Relaxed structures: Pb2TiNbO6

In Pb2TiNbO6, one Pb atom in 8 was replaced by Al, In or Bi. All runs used one cell of 40 atoms, in which the atoms and the lattice relaxed.

Pb2TiNbO6 (Fm-3m), relaxed in r2SCAN:
{"group": "Fm-3m", "cell": {"a": 7.997}, "sites": [["Nb", "4a", 0, 0, 0], ["O", "24e", 0, 0, 0.2514], ["Pb", "8c", 0.25, 0.25, 0.25], ["Ti", "4b", 0, 0, 0.5]]}

Pb2TiNbO6 (Fm-3m), relaxed in PBEsol:
{"group": "Fm-3m", "cell": {"a": 7.961}, "sites": [["Nb", "4a", 0, 0, 0], ["O", "24e", 0, 0, 0.2516], ["Pb", "8c", 0.25, 0.25, 0.25], ["Ti", "4b", 0, 0, 0.5]]}

Pb2TiNbO6 (Fm-3m), relaxed in r2SCAN+SOC:
{"group": "Fm-3m", "cell": {"a": 7.996}, "sites": [["Nb", "4a", 0, 0, 0], ["O", "24e", 0, 0, 0.2514], ["Pb", "8c", 0.25, 0.25, 0.25], ["Ti", "4b", 0, 0, 0.5]]}

Pb2TiNbO6 (Fm-3m), relaxed in HSE06:
{"group": "Fm-3m", "cell": {"a": 7.969}, "sites": [["Nb", "4a", 0, 0, 0], ["O", "24e", 0, 0, 0.2513], ["Pb", "8c", 0.25, 0.25, 0.25], ["Ti", "4b", 0, 0, 0.5]]}

Pb2TiNbO6 (Fm-3m), relaxed in HISS:
{"group": "Fm-3m", "cell": {"a": 7.94}, "sites": [["Nb", "4a", 0, 0, 0], ["O", "24e", 0, 0, 0.2513], ["Pb", "8c", 0.25, 0.25, 0.25], ["Ti", "4b", 0, 0, 0.5]]}

Al substituting for Pb in Pb2TiNbO6 (Fm-3m), 1 in 8, relaxed in r2SCAN:
{"group": "P-43m", "cell": {"a": 7.985}, "sites": [["Al", "1b", 0.5, 0.5, 0.5], ["Nb", "4e", 0.2514, 0.2514, 0.2514], ["O", "12i", 0.0011, 0.2494, 0.7506], ["O", "12i", 0.2464, 0.2464, 0.5014], ["Pb", "1a", 0, 0, 0], ["Pb", "3c", 0, 0.5, 0.5], ["Pb", "3d", 0, 0, 0.5], ["Ti", "4e", 0.2499, 0.2499, 0.7501]]}

Al substituting for Pb in Pb2TiNbO6 (Fm-3m), 1 in 8, relaxed in PBEsol:
{"group": "P-43m", "cell": {"a": 7.948}, "sites": [["Al", "1b", 0.5, 0.5, 0.5], ["Nb", "4e", 0.2514, 0.2514, 0.2514], ["O", "12i", 0.0013, 0.2495, 0.7505], ["O", "12i", 0.247, 0.247, 0.5018], ["Pb", "1a", 0, 0, 0], ["Pb", "3c", 0, 0.5, 0.5], ["Pb", "3d", 0, 0, 0.5], ["Ti", "4e", 0.25, 0.25, 0.75]]}

Al substituting for Pb in Pb2TiNbO6 (Fm-3m), 1 in 8, relaxed in r2SCAN+SOC:
{"group": "P-43m", "cell": {"a": 7.984}, "sites": [["Al", "1b", 0.5, 0.5, 0.5], ["Nb", "4e", 0.2514, 0.2514, 0.2514], ["O", "12i", 0.0011, 0.2494, 0.7506], ["O", "12i", 0.2466, 0.2466, 0.5014], ["Pb", "1a", 0, 0, 0], ["Pb", "3c", 0, 0.5, 0.5], ["Pb", "3d", 0, 0, 0.5], ["Ti", "4e", 0.25, 0.25, 0.75]]}

Al substituting for Pb in Pb2TiNbO6 (Fm-3m), 1 in 8, relaxed in HSE06:
{"group": "P-43m", "cell": {"a": 7.955}, "sites": [["Al", "1b", 0.5, 0.5, 0.5], ["Nb", "4e", 0.2514, 0.2514, 0.2514], ["O", "12i", 0.0011, 0.2495, 0.7505], ["O", "12i", 0.2467, 0.2467, 0.5013], ["Pb", "1a", 0, 0, 0], ["Pb", "3c", 0, 0.5, 0.5], ["Pb", "3d", 0, 0, 0.5], ["Ti", "4e", 0.2502, 0.2502, 0.7498]]}

Al substituting for Pb in Pb2TiNbO6 (Fm-3m), 1 in 8, relaxed in HISS:
{"group": "P-43m", "cell": {"a": 7.927}, "sites": [["Al", "1b", 0.5, 0.5, 0.5], ["Nb", "4e", 0.2513, 0.2513, 0.2513], ["O", "12i", 0.001, 0.2495, 0.7505], ["O", "12i", 0.2465, 0.2465, 0.5013], ["Pb", "1a", 0, 0, 0], ["Pb", "3c", 0, 0.5, 0.5], ["Pb", "3d", 0, 0, 0.5], ["Ti", "4e", 0.2503, 0.2503, 0.7497]]}

In substituting for Pb in Pb2TiNbO6 (Fm-3m), 1 in 8, relaxed in r2SCAN:
{"group": "P-43m", "cell": {"a": 7.993}, "sites": [["In", "1b", 0.5, 0.5, 0.5], ["Nb", "4e", 0.2507, 0.2507, 0.2507], ["O", "12i", 0.0012, 0.2488, 0.7512], ["O", "12i", 0.245, 0.245, 0.5012], ["Pb", "1a", 0, 0, 0], ["Pb", "3c", 0, 0.5, 0.5], ["Pb", "3d", 0, 0, 0.5], ["Ti", "4e", 0.2494, 0.2494, 0.7506]]}

In substituting for Pb in Pb2TiNbO6 (Fm-3m), 1 in 8, relaxed in PBEsol:
{"group": "P-43m", "cell": {"a": 7.958}, "sites": [["In", "1b", 0.5, 0.5, 0.5], ["Nb", "4e", 0.2507, 0.2507, 0.2507], ["O", "12i", 0.0014, 0.2488, 0.7512], ["O", "12i", 0.2451, 0.2451, 0.5015], ["Pb", "1a", 0, 0, 0], ["Pb", "3c", 0, 0.5, 0.5], ["Pb", "3d", 0, 0, 0.5], ["Ti", "4e", 0.2494, 0.2494, 0.7506]]}

In substituting for Pb in Pb2TiNbO6 (Fm-3m), 1 in 8, relaxed in r2SCAN+SOC:
{"group": "P-43m", "cell": {"a": 7.993}, "sites": [["In", "1b", 0.5, 0.5, 0.5], ["Nb", "4e", 0.2507, 0.2507, 0.2507], ["O", "12i", 0.0012, 0.2489, 0.7511], ["O", "12i", 0.2452, 0.2452, 0.5012], ["Pb", "1a", 0, 0, 0], ["Pb", "3c", 0, 0.5, 0.5], ["Pb", "3d", 0, 0, 0.5], ["Ti", "4e", 0.2494, 0.2494, 0.7506]]}

In substituting for Pb in Pb2TiNbO6 (Fm-3m), 1 in 8, relaxed in HSE06:
{"group": "P-43m", "cell": {"a": 7.966}, "sites": [["In", "1b", 0.5, 0.5, 0.5], ["Nb", "4e", 0.2506, 0.2506, 0.2506], ["O", "12i", 0.0012, 0.2488, 0.7512], ["O", "12i", 0.2449, 0.2449, 0.5011], ["Pb", "1a", 0, 0, 0], ["Pb", "3c", 0, 0.5, 0.5], ["Pb", "3d", 0, 0, 0.5], ["Ti", "4e", 0.2494, 0.2494, 0.7506]]}

In substituting for Pb in Pb2TiNbO6 (Fm-3m), 1 in 8, relaxed in HISS:
{"group": "P-43m", "cell": {"a": 7.937}, "sites": [["In", "1b", 0.5, 0.5, 0.5], ["Nb", "4e", 0.2506, 0.2506, 0.2506], ["O", "12i", 0.0011, 0.2488, 0.7512], ["O", "12i", 0.2447, 0.2447, 0.5011], ["Pb", "1a", 0, 0, 0], ["Pb", "3c", 0, 0.5, 0.5], ["Pb", "3d", 0, 0, 0.5], ["Ti", "4e", 0.2495, 0.2495, 0.7505]]}

Bi substituting for Pb in Pb2TiNbO6 (Fm-3m), 1 in 8, relaxed in r2SCAN:
{"group": "P-43m", "cell": {"a": 7.997}, "sites": [["Bi", "1b", 0.5, 0.5, 0.5], ["Nb", "4e", 0.2497, 0.2497, 0.2497], ["O", "12i", 0.0017, 0.2505, 0.7495], ["O", "12i", 0.2534, 0.2534, 0.5013], ["Pb", "1a", 0, 0, 0], ["Pb", "3c", 0, 0.5, 0.5], ["Pb", "3d", 0, 0, 0.5], ["Ti", "4e", 0.2501, 0.2501, 0.7499]]}

Bi substituting for Pb in Pb2TiNbO6 (Fm-3m), 1 in 8, relaxed in PBEsol:
{"group": "P-43m", "cell": {"a": 7.961}, "sites": [["Bi", "1b", 0.5, 0.5, 0.5], ["Nb", "4e", 0.2497, 0.2497, 0.2497], ["O", "12i", 0.0019, 0.2504, 0.7496], ["O", "12i", 0.2533, 0.2533, 0.5016], ["Pb", "1a", 0, 0, 0], ["Pb", "3c", 0, 0.5, 0.5], ["Pb", "3d", 0, 0, 0.5], ["Ti", "4e", 0.2501, 0.2501, 0.7499]]}

Bi substituting for Pb in Pb2TiNbO6 (Fm-3m), 1 in 8, relaxed in r2SCAN+SOC:
{"group": "P-43m", "cell": {"a": 8.005}, "sites": [["Bi", "1b", 0.5, 0.5, 0.5], ["Nb", "4e", 0.2499, 0.2499, 0.2499], ["O", "12i", 0.0011, 0.2482, 0.7518], ["O", "12i", 0.2441, 0.2441, 0.5012], ["Pb", "1a", 0, 0, 0], ["Pb", "3c", 0, 0.5, 0.5], ["Pb", "3d", 0, 0, 0.5], ["Ti", "4e", 0.2484, 0.2484, 0.7516]]}

Bi substituting for Pb in Pb2TiNbO6 (Fm-3m), 1 in 8, relaxed in HSE06:
{"group": "P-43m", "cell": {"a": 7.968}, "sites": [["Bi", "1b", 0.5, 0.5, 0.5], ["Nb", "4e", 0.2497, 0.2497, 0.2497], ["O", "12i", 0.0017, 0.2504, 0.7496], ["O", "12i", 0.2534, 0.2534, 0.5012], ["Pb", "1a", 0, 0, 0], ["Pb", "3c", 0, 0.5, 0.5], ["Pb", "3d", 0, 0, 0.5], ["Ti", "4e", 0.2501, 0.2501, 0.7499]]}

Bi substituting for Pb in Pb2TiNbO6 (Fm-3m), 1 in 8, relaxed in HISS:
{"group": "P-43m", "cell": {"a": 7.941}, "sites": [["Bi", "1b", 0.5, 0.5, 0.5], ["Nb", "4e", 0.2497, 0.2497, 0.2497], ["O", "12i", 0.0017, 0.2503, 0.7497], ["O", "12i", 0.2531, 0.2531, 0.5011], ["Pb", "1a", 0, 0, 0], ["Pb", "3c", 0, 0.5, 0.5], ["Pb", "3d", 0, 0, 0.5], ["Ti", "4e", 0.2501, 0.2501, 0.7499]]}
